Nb6IrAu (P-4m2)

This crystal was modelled from Nb3Rh (Pm-3n) by replacing Rh by Au, then making a 2 + 2 superlattice of Au and Ir (001) planes.

Structure relaxed by PBE in the program Quantum ESPRESSO. Also run on that structure: SCAN (VASP). Relaxed separately: the machine-learned potential PET-MAD-S 1.6 and LDA (VASP).

Computing times, on virtual CPUs of a shared server
Method | k-points | One run
PBE (Quantum ESPRESSO) | 6×6×3 | 4.3 min on 8 CPUs
LDA (VASP) | 6×6×3 | not given
SCAN (VASP) | 6×6×3 | not given
PET-MAD-S 1.6 | n/a | under 1 s on 1 CPU
One run is the wall time to compute the 16-atom cell from scratch, at fixed geometry with those k-points, plus any analysis of its bands, orbitals and charges, which differs between methods.

The density of states is a broadened average over interpolated bands, and can be 20% or more from the value at the Fermi level itself.

The crystal is tetragonal (P-4m2). Its primitive cell in extended XYZ format, in Å:
16
Lattice="5.2012 0 0 0 5.2012 0 0 0 10.3996" pbc="T T T"
Nb 0 2.601 1.3
Nb 0 2.601 6.5
Nb 0 2.601 3.858
Nb 0 2.601 9.142
Nb 2.601 3.911 0.038
Nb 2.601 3.882 5.149
Nb 2.601 1.29 0.038
Nb 2.601 1.319 5.149
Nb 1.311 0 2.562
Nb 1.281 0 7.851
Nb 3.891 0 2.562
Nb 3.92 0 7.851
Ir 0 0 10.398
Ir 2.601 2.601 2.601
Au 0 0 5.205
Au 2.601 2.601 7.795

Method | Formation energy (eV/atom) | Volume per atom (Å³) | Bulk modulus (GPa) | Density of states within 0.4 eV of E_F (states/eV per atom)
PBE | −0.275 | 17.58 | n/a | 0.96
PET-MAD-S 1.6 | −0.289 | 17.45 | 167 | n/a
SCAN | n/a | n/a | n/a | 0.88
LDA | −0.265 | 16.92 | n/a | 0.93

It has no band gap in PBE, and the states at the Fermi level are mainly Nb d.

At 0 K, PET-MAD-S 1.6 finds no imaginary vibration in a supercell of 64 atoms.